Relaxed structures: HfZr2N3

One point defect at a time was put into HfZr2N3: Zr vacancy (site 2 of 3); Hf vacancy; N interstitial. The perfect cell has 24 atoms. Its lattice was held, and the atoms relaxed.

A neutral Zr vacancy (site 2 of 3) in HfZr2N3 (P2/m), 24-atom cell, relaxed in PBE:
{"group": "C2/m", "cell": {"a": 11.228, "b": 6.466, "c": 9.717, "beta": 125.21}, "sites": [["Hf", "4i", 0.1638, 0, 0.1584], ["Hf", "4i", 0.173, 0.5, 0.1727], ["N", "4g", 0, 0.2542, 0], ["N", "4i", 0.0857, 0.5, 0.3329], ["N", "4i", 0.0881, 0, 0.325], ["N", "4i", 0.2482, 0.5, 0.0002], ["N", "8j", 0.1771, 0.2594, 0.6766], ["Zr", "2d", 0, 0.5, 0.5], ["Zr", "4f", 0.25, 0.25, 0.5], ["Zr", "8j", 0.0806, 0.2462, 0.8247]]}

A neutral Hf vacancy in HfZr2N3 (P2/m), 24-atom cell, relaxed in PBE:
23
Lattice="-6.4661 0 0 -3.2331 5.614 -0.0001 3.2331 0.0121 -7.9395" pbc="T T T"
N -6.466 5.623 -7.925
Hf -3.233 1.874 -6.612
Zr -4.85 4.696 -6.604
Zr -1.616 4.696 -6.604
N -4.77 0.915 -5.266
N -1.696 0.915 -5.266
N -3.233 3.731 -5.323
N -6.466 3.835 -5.243
Zr 0 0.042 -4.024
Zr -4.877 2.796 -4.034
Zr -1.589 2.796 -4.034
Zr -3.233 0.019 -3.892
N -6.466 1.876 -2.635
N -3.233 1.918 -2.627
N -4.817 4.663 -2.619
N -1.65 4.663 -2.619
Hf -6.466 3.736 -1.383
Zr -4.821 0.948 -1.269
Zr -1.646 0.948 -1.269
Hf -3.233 3.71 -1.273
N -8.005 2.855 -0.065
N -4.927 2.855 -0.065
N -6.466 5.516 -0.065

A neutral N interstitial in HfZr2N3 (P2/m), 24-atom cell, relaxed in PBE:
25
Lattice="-6.4661 0 0 -3.2331 5.614 -0.0001 3.2331 0.0121 -7.9395" pbc="T T T"
N -1.617 2.839 -7.926
Hf -3.24 1.874 -6.642
Hf 0.007 1.874 -6.642
Zr -4.85 4.683 -6.631
Zr -1.617 4.693 -6.591
N -4.85 1.187 -5.452
N -6.278 3.606 -5.417
N -3.421 3.606 -5.417
N -1.617 0.976 -5.314
N -1.617 4.711 -4.582
Zr -3.206 0.023 -3.954
Zr -0.027 0.023 -3.954
Zr -4.85 2.81 -3.978
Zr -1.617 2.811 -3.965
N -3.216 1.891 -2.639
N -0.017 1.891 -2.639
N -4.85 4.674 -2.618
N -8.083 4.654 -2.308
Zr -1.617 0.93 -1.308
Zr -4.85 0.951 -1.322
Hf -6.452 3.735 -1.315
Hf -3.248 3.735 -1.315
N -1.617 2.815 -0.017
N -6.453 5.592 -0.002
N -3.246 5.592 -0.002
